Crystal record: Ag6MnO4 (P42/nmc)

The starting structure is that of Li6ZnO4 (P42/nmc), with Zn replaced by Mn, and Li replaced by Ag.

Method
VASP relaxed the atoms and the lattice in PBE+U, with PBE PAW potentials (O, Mn_pv, Ag), a 520 eV cutoff, Gaussian smearing of 0.05 eV, U = 3.9 eV on Mn d and 3×3×4 k-points along the computed cell's own vectors. r2SCAN was run once at that geometry, with no U, from the same starting spins. The spins are collinear and spin–orbit coupling is left out, so no moment has an orbital part. An atom's moment is the part within a sphere round it, so the atoms' moments needn't add up to the cell's. In a test, such moments on V to Ni lay typically 0.2 to 0.4 μB from measured ordered moments. In a test, a search of spin orders like the one below ended with antiparallel spins for three in four known antiferromagnets, and with parallel ones for seven in eight ferromagnets.

Computing times, on virtual CPUs of a shared Intel Xeon server
Method | k-points | Work | Runs | Total CPU time
PBE+U (VASP) | 3×3×4 | 1 cell of 22 atoms, relaxed | 6 | 2.2 h
r2SCAN (VASP) | 3×3×4 | 1 cell of 22 atoms, fixed geometry | 1 | 57 min
A total includes any relaxation, mostly from another method's geometry, and further runs for band edges, spin states, other properties or references, whose cells and meshes can differ.

A machine-learned potential finds that the relaxed structure, once disturbed, distorts and gains about 27 meV per atom or more. The atoms moved far, or the cell changed much in shape, as it relaxed. So its bonds may not be those of the starting structure. In a metal, r2SCAN tends to overstate moments. The PBE+U formation energy is against the pure elements, each relaxed by the same method but with no U on Mn. It includes the fitted corrections of Wang et al. (2021) that the Materials Project uses: −0.687 eV for each O and −1.668 eV for each Mn. In a test on known compounds, such values lay typically 0.05 eV per atom from measured enthalpies, and over 0.18 in one case of ten. It doesn't show whether the crystal is stable against other compounds.

Structure
The crystal is tetragonal (P42/nmc). Its 22-atom cell in POSCAR format:
Ag6MnO4
1.0
7.6209 0 0
0 7.6209 0
0 0 5.9559
O Mn Ag
8 2 12
Direct
0.7775 0 0.3037
0.5 0.2775 0.8037
0.2775 0.5 0.1963
0 0.2225 0.6963
0 0.7775 0.6963
0.5 0.7225 0.8037
0.2225 0 0.3037
0.7225 0.5 0.1963
0.5 0.5 0
0 0 0.5
0 0.5 0.1904
0.5 0 0.3096
0.3117 0.6883 0.5
0.1883 0.1883 0
0.8117 0.8117 0
0.6883 0.3117 0.5
0.1883 0.8117 0
0.3117 0.3117 0.5
0.6883 0.6883 0.5
0.5 0 0.8096
0 0.5 0.6904
0.8117 0.1883 0

Spin moments in μB, in the same order of atoms:
PBE+U: 0.02 −0.02 −0.02 0.02 0.02 −0.02 0.02 −0.02 4.50 −4.50 0.00 0.00 0.00 0.00 0.00 0.00 0.00 0.00 0.00 0.00 0.00 0.00
r2SCAN: 0.01 −0.01 −0.01 0.01 0.01 −0.01 0.01 −0.01 4.32 −4.32 0.00 0.00 0.00 0.00 0.00 0.00 0.00 0.00 0.00 0.00 0.00 0.00

Results
Net spin moment of the 22-atom cell: PBE+U gives 0.00 μB, r2SCAN gives 0.00 μB
Formation energy: PBE+U gives −0.555 eV/atom
Volume: PBE+U gives 15.72 Å³ per atom

In PBE+U the state given has antiparallel spins that cancel, and no gap or one of under 0.1 eV. Its spins started with sizes of 5 μB on Mn. The crystal was first relaxed from a start with parallel spins, and one other pattern of signs was then tried at that geometry. That lay 6 meV per atom of Mn below the first state, so it was relaxed in its turn and is the one given. The first had parallel spins, with a net moment of 9.94 μB for this cell. So small a difference leaves the true order open. The relaxation kept the symmetry of the atoms and their starting spins. Any distortions of under 0.02 Å were then averaged out.